Relaxed structures from a DFT study of interstitial O in GaSb (F-43m)

They can include metastable forms and reference structures, such as a clean host or a free molecule. Learned potentials proposed many of the starting structures, and made any amorphous part.

A periodic cell (Ga27OSb27), relaxed in r2SCAN+rVV10:
55
Lattice="9.157 0 -9.157 0 9.157 -9.157 9.157 9.157 0" pbc="T T T"
Sb 10.69 10.686 -16.79
Sb 13.745 13.741 -16.806
Sb 16.818 16.774 -16.805
Ga 15.287 18.302 -15.285
Sb 10.782 7.569 -13.773
Sb 7.695 10.647 -13.769
Sb 13.761 10.682 -13.772
Sb 10.705 13.742 -13.756
Sb 13.75 16.796 -13.759
Sb 16.804 13.74 -13.75
Ga 9.248 9.108 -12.27
Ga 6.122 6.116 -12.228
Ga 6.234 12.194 -12.226
Ga 12.236 12.201 -12.242
Ga 12.089 6.008 -12.081
Sb 13.757 7.569 -10.752
Sb 4.578 10.76 -10.757
Sb 7.659 7.66 -10.733
Sb 10.719 10.668 -10.719
Sb 16.764 10.658 -10.703
Sb 13.748 13.742 -10.715
Sb 7.684 13.756 -10.692
Sb 10.702 16.805 -10.699
Sb 10.543 4.568 -10.573
Ga 6.149 9.284 -9.299
Ga 12.2 3.064 -9.162
Ga 3.092 6.122 -9.185
Ga 12.242 9.102 -9.227
Ga 9.228 12.223 -9.18
Ga 15.257 12.204 -9.183
Ga 6.123 15.255 -9.171
Ga 9.053 6.122 -9.091
Sb 4.599 7.8 -7.83
Sb 10.694 7.631 -7.669
Sb 13.749 10.633 -7.683
Sb 7.664 10.721 -7.677
Sb 7.56 4.579 -7.597
Sb 10.742 13.749 -7.638
Ga 6.209 6.438 -6.321
Ga 9.194 9.187 -6.158
Ga 12.178 12.098 -6.172
Ga 9.169 3.073 -6.126
Ga 0.03 6.093 -6.114
Ga 12.219 6.114 -6.127
Ga 3.097 9.152 -6.149
Ga 6.129 12.218 -6.132
O 4.832 5.882 -5.272
Sb 7.72 7.692 -4.613
Sb 10.66 10.665 -4.594
Sb 4.307 4.28 -4.329
Ga 3.069 0.006 -3.076
Ga 9.19 6.125 -3.084
Ga 6.117 9.13 -3.105
Ga 9.139 12.191 -3.054
Ga 0.011 0.01 -0.016

A periodic cell (Ga64OSb64), relaxed in r2SCAN+rVV10:
129
Lattice="-12.2093 0 12.2093 0 12.2093 12.2093 -12.2093 12.2093 0" pbc="T T T"
Ga -9.129 6.121 3.04
Ga -0.024 3.06 3.057
Ga -3.117 6.109 3.087
Ga -12.208 9.154 3.053
Ga -9.177 12.212 3.062
Sb -7.61 7.787 4.408
Sb -4.629 4.571 4.604
Sb -10.687 10.672 4.592
Sb -13.747 13.734 4.58
Ga -6.001 6.398 5.914
Ga -3.055 3.06 6.102
Ga -12.201 6.091 6.113
Ga -9.127 9.136 6.085
Ga -12.213 12.207 6.1
Ga -9.166 15.265 6.099
O -7.401 5.898 6.963
Sb -10.632 7.581 7.623
Sb -4.495 7.703 7.611
Sb -13.717 10.664 7.628
Sb -7.625 10.68 7.614
Sb -16.765 13.711 7.616
Sb -10.681 13.732 7.626
Sb -13.73 16.789 7.622
Sb -7.948 4.308 7.918
Ga -3.035 6.117 9.136
Ga -12.167 9.122 9.124
Ga -6.11 9.131 9.126
Ga -9.15 12.198 9.144
Ga -12.204 15.259 9.147
Ga -15.241 12.188 9.151
Ga -3.088 12.2 9.164
Ga -18.236 15.235 9.176
Ga -6.111 15.261 9.15
Ga -9.167 18.316 9.15
Ga -9.324 6.033 9.328
Sb -7.635 7.585 10.649
Sb -13.734 7.645 10.667
Sb -16.799 10.697 10.674
Sb -10.671 10.666 10.666
Sb -4.608 10.662 10.682
Sb -13.725 13.73 10.673
Sb -7.631 13.731 10.675
Sb -19.856 13.763 10.664
Sb -16.764 16.81 10.683
Sb -10.687 16.789 10.679
Sb -13.734 19.849 10.679
Sb -10.842 4.542 10.82
Ga -9.181 3.046 12.228
Ga -18.322 6.118 12.201
Ga -6.11 6.099 12.21
Ga -9.143 9.125 12.177
Ga -15.258 9.171 12.187
Ga -3.06 9.154 12.205
Ga -12.195 12.198 12.192
Ga -6.116 12.198 12.208
Ga -0.018 12.209 12.214
Ga -18.32 12.258 12.168
Ga -15.239 15.267 12.2
Ga -9.157 15.257 12.197
Ga -3.083 15.262 12.222
Ga -12.204 18.326 12.203
Ga -12.315 6.128 12.296
Sb -10.687 7.634 13.728
Sb -16.787 7.654 13.712
Sb -13.733 10.695 13.72
Sb -7.636 10.656 13.723
Sb -19.864 10.766 13.667
Sb -10.677 13.728 13.724
Sb -4.598 13.724 13.743
Sb -16.787 13.756 13.714
Sb -19.852 16.791 13.733
Sb -13.715 16.79 13.731
Sb -7.633 16.791 13.719
Sb -16.782 19.827 13.732
Sb -10.68 19.846 13.735
Sb -13.745 22.885 13.739
Sb -13.809 4.584 13.787
Sb -22.916 13.734 13.751
Ga -18.296 9.286 15.133
Ga -12.215 9.159 15.246
Ga -15.248 12.241 15.241
Ga -9.167 12.177 15.241
Ga -9.171 6.104 15.261
Ga -3.06 12.202 15.263
Ga -18.317 15.267 15.252
Ga -12.172 15.277 15.26
Ga -6.128 15.256 15.254
Ga -15.251 18.304 15.258
Ga -18.311 21.351 15.255
Sb -13.748 7.643 16.771
Sb -16.775 10.718 16.758
Sb -10.7 10.683 16.787
Sb -19.847 13.746 16.778
Sb -7.634 13.7 16.768
Sb -13.723 13.761 16.775
Sb -22.907 16.794 16.787
Sb -16.791 16.791 16.783
Sb -10.65 16.803 16.794
Sb -19.847 19.841 16.784
Sb -13.724 19.826 16.788
Sb -16.785 22.876 16.788
Ga -12.223 6.117 18.303
Ga -15.22 9.218 18.292
Ga -9.167 9.156 18.308
Ga -18.317 12.213 18.297
Ga -12.239 12.202 18.303
Ga -9.226 15.152 18.282
Ga -15.265 15.261 18.309
Ga -18.318 18.314 18.311
Ga -15.25 21.352 18.311
Ga -18.314 24.401 18.309
Sb -13.739 10.712 19.845
Sb -16.797 13.738 19.831
Sb -19.848 16.792 19.836
Sb -13.747 16.789 19.842
Sb -22.903 19.846 19.834
Sb -16.79 19.842 19.838
Sb -19.852 22.895 19.835
Sb -10.743 13.696 19.852
Ga -12.217 9.167 21.356
Ga -9.168 12.206 21.365
Ga -12.258 15.241 21.382
Ga -15.27 18.314 21.371
Ga -18.319 21.371 21.358
Sb -13.779 13.723 22.906
Sb -16.801 16.793 22.891
Sb -19.851 19.851 22.882
Sb -22.908 22.9 22.893
Ga -21.375 21.375 24.41

A periodic cell (Ga27OSb27), relaxed in HSE06:
55
Lattice="9.157 0 -9.157 0 9.157 -9.157 9.157 9.157 0" pbc="T T T"
Sb 16.678 16.683 -16.753
Sb 13.707 13.742 -16.743
Sb 10.437 10.397 -16.548
Ga 15.222 12.185 -15.239
Ga 18.269 15.222 -15.22
Ga 12.149 9.049 -15.094
Sb 7.731 10.657 -13.834
Sb 13.686 10.674 -13.698
Sb 16.74 13.706 -13.695
Sb 10.686 13.786 -13.691
Sb 13.71 16.811 -13.693
Sb 10.644 7.519 -13.625
Ga 6.242 12.206 -12.343
Ga 6.08 6.107 -12.182
Ga 9.15 9.137 -12.176
Ga 15.227 9.146 -12.184
Ga 12.187 12.217 -12.172
Ga 18.285 12.184 -12.176
Sb 4.723 10.74 -10.83
Sb 10.632 4.574 -10.653
Sb 13.706 7.614 -10.659
Sb 7.591 7.652 -10.657
Sb 10.662 10.686 -10.66
Sb 7.636 13.745 -10.699
Sb 16.742 10.673 -10.645
Sb 13.699 13.763 -10.648
Sb 10.668 16.852 -10.626
Ga 6.062 9.205 -9.154
Ga 6.053 15.198 -9.161
Ga 3.012 6.125 -9.119
Ga 9.135 6.139 -9.143
Ga 18.146 9.052 -9.108
Ga 12.19 9.153 -9.135
Ga 9.136 12.216 -9.142
Ga 15.226 12.215 -9.137
O 2.644 10.755 -8.718
Sb 7.582 4.632 -7.64
Sb 4.515 7.699 -7.622
Sb 10.655 7.652 -7.602
Sb 7.609 10.696 -7.616
Sb 13.713 10.685 -7.61
Sb 10.656 13.738 -7.605
Ga 3.04 3.06 -6.083
Ga 9.181 3.181 -6.132
Ga 12.198 6.14 -6.079
Ga 6.055 6.163 -6.117
Ga 15.232 9.139 -6.091
Ga 9.127 9.174 -6.076
Sb 4.595 4.585 -4.583
Sb 7.604 7.643 -4.559
Sb 10.665 10.697 -4.561
Ga 3.046 0.05 -3.009
Ga 3.052 6.032 -2.997
Ga 9.164 6.163 -3.009
Ga 3.265 3.178 -0.208

A periodic cell (Ga27OSb27, charge -2), relaxed in HSE06:
55
Lattice="9.157 0 -9.157 0 9.157 -9.157 9.157 9.157 0" pbc="T T T"
Sb 13.726 13.749 -16.954
Sb 10.677 10.709 -16.773
Sb 16.777 16.797 -16.773
Ga 12.221 9.165 -15.252
Ga 14.918 12.619 -14.908
Ga 12.59 14.974 -14.924
O 13.849 13.894 -13.837
Sb 10.68 7.67 -13.713
Sb 7.661 10.707 -13.708
Sb 13.671 10.673 -13.665
Sb 10.64 13.725 -13.679
Sb 16.964 13.749 -13.72
Sb 13.727 17.018 -13.725
Ga 14.931 14.976 -12.579
Ga 12.204 6.104 -12.2
Ga 15.258 9.165 -12.214
Ga 6.099 12.218 -12.187
Ga 9.072 9.084 -12.127
Ga 12.13 12.177 -12.128
Sb 7.45 7.473 -10.819
Sb 13.715 7.67 -10.677
Sb 16.779 10.71 -10.674
Sb 7.667 13.729 -10.667
Sb 10.689 16.805 -10.684
Sb 10.651 4.635 -10.645
Sb 10.613 10.623 -10.618
Sb 4.614 10.673 -10.632
Sb 13.681 13.721 -10.635
Ga 9.148 6.299 -9.155
Ga 6.266 9.149 -9.156
Ga 9.153 0.008 -9.147
Ga 6.102 3.095 -9.132
Ga 3.062 6.128 -9.122
Ga 12.122 9.087 -9.076
Ga 9.069 12.106 -9.069
Sb 13.706 10.704 -7.664
Sb 10.667 13.724 -7.669
Sb 7.651 4.643 -7.649
Sb 4.609 7.683 -7.646
Sb 10.807 7.478 -7.459
Sb 7.471 10.78 -7.469
Ga 9.153 9.147 -6.263
Ga 6.125 0.102 -6.125
Ga 9.136 3.098 -6.098
Ga 0.068 6.13 -6.122
Ga 6.098 6.124 -6.099
Ga 12.188 12.214 -6.1
Sb 4.575 4.582 -4.578
Sb 7.644 7.681 -4.607
Sb 10.632 10.668 -4.615
Ga 9.128 6.132 -3.057
Ga 3.023 0.11 -3.021
Ga 0.062 3.043 -3.019
Ga 3.023 3.045 -0.051
Ga 6.125 6.132 -0.062

A periodic cell (Ga27OSb27), relaxed in DD-RSH-CAM:
55
Lattice="9.157 0 -9.157 0 9.157 -9.157 9.157 9.157 0" pbc="T T T"
Sb 16.667 16.672 -16.753
Sb 13.692 13.732 -16.734
Sb 10.454 10.405 -16.567
Ga 15.222 12.184 -15.237
Ga 18.269 15.226 -15.221
Ga 12.143 9.049 -15.083
Sb 7.764 10.655 -13.864
Sb 13.689 10.671 -13.696
Sb 16.74 13.706 -13.696
Sb 10.688 13.797 -13.679
Sb 13.715 16.819 -13.686
Sb 10.645 7.505 -13.613
Ga 6.268 12.201 -12.368
Ga 6.081 6.107 -12.182
Ga 9.15 9.138 -12.179
Ga 15.226 9.139 -12.185
Ga 12.19 12.217 -12.173
Ga 18.283 12.183 -12.178
Sb 4.736 10.745 -10.844
Sb 13.701 7.614 -10.656
Sb 7.584 7.659 -10.659
Sb 10.663 10.686 -10.662
Sb 7.631 13.741 -10.699
Sb 10.623 4.561 -10.638
Sb 16.738 10.671 -10.65
Sb 13.698 13.765 -10.647
Sb 10.668 16.86 -10.619
Ga 6.054 9.21 -9.154
Ga 6.039 15.185 -9.162
Ga 3.011 6.127 -9.117
Ga 9.128 6.147 -9.144
Ga 18.135 9.053 -9.105
Ga 12.188 9.155 -9.133
Ga 9.137 12.217 -9.144
Ga 15.227 12.216 -9.139
O 2.648 10.738 -8.723
Sb 7.571 4.643 -7.641
Sb 4.507 7.708 -7.621
Sb 10.654 7.65 -7.6
Sb 7.608 10.697 -7.617
Sb 13.716 10.686 -7.612
Sb 10.655 13.738 -7.604
Ga 9.207 3.207 -6.157
Ga 3.042 3.061 -6.084
Ga 12.2 6.148 -6.07
Ga 6.044 6.171 -6.114
Ga 15.235 9.142 -6.092
Ga 9.127 9.176 -6.076
Sb 4.596 4.58 -4.579
Sb 7.606 7.641 -4.561
Sb 10.667 10.697 -4.56
Ga 3.046 0.054 -3.002
Ga 3.054 6.016 -2.982
Ga 9.161 6.171 -2.998
Ga 3.256 3.154 -0.198

A periodic cell (Ga27OSb27, charge -2), relaxed in DD-RSH-CAM:
55
Lattice="9.157 0 -9.157 0 9.157 -9.157 9.157 9.157 0" pbc="T T T"
Sb 13.726 13.753 -16.974
Sb 10.673 10.71 -16.772
Sb 16.771 16.799 -16.769
Ga 12.223 9.174 -15.257
Ga 14.899 12.653 -14.891
Ga 12.614 14.966 -14.913
O 13.869 13.929 -13.858
Sb 10.692 7.669 -13.721
Sb 7.666 10.713 -13.705
Sb 13.664 10.682 -13.661
Sb 10.649 13.718 -13.678
Sb 16.983 13.752 -13.723
Sb 13.728 17.04 -13.722
Ga 14.923 14.966 -12.605
Ga 12.21 6.103 -12.205
Ga 15.26 9.175 -12.219
Ga 6.098 12.219 -12.186
Ga 9.065 9.067 -12.137
Ga 12.107 12.154 -12.105
Sb 7.435 7.457 -10.829
Sb 10.658 4.635 -10.652
Sb 13.724 7.671 -10.688
Sb 16.777 10.711 -10.673
Sb 7.673 13.731 -10.673
Sb 10.683 16.807 -10.68
Sb 10.588 10.593 -10.592
Sb 4.613 10.676 -10.629
Sb 13.681 13.715 -10.646
Ga 9.152 6.3 -9.157
Ga 6.264 9.143 -9.154
Ga 9.146 0.009 -9.143
Ga 6.101 3.098 -9.135
Ga 3.066 6.128 -9.133
Ga 12.133 9.069 -9.066
Ga 9.058 12.11 -9.058
Sb 13.706 10.709 -7.667
Sb 10.673 13.729 -7.675
Sb 7.651 4.641 -7.649
Sb 4.603 7.676 -7.64
Sb 7.457 10.782 -7.454
Sb 10.817 7.463 -7.441
Ga 9.151 9.142 -6.258
Ga 6.128 0.116 -6.126
Ga 9.14 3.1 -6.098
Ga 0.075 6.138 -6.133
Ga 6.096 6.117 -6.095
Ga 12.185 12.215 -6.099
Sb 4.573 4.575 -4.577
Sb 7.639 7.675 -4.601
Sb 10.631 10.67 -4.612
Ga 9.136 6.13 -3.062
Ga 3.015 0.115 -3.011
Ga 0.063 3.04 -3.013
Ga 3.017 3.041 -0.051
Ga 6.135 6.138 -0.07
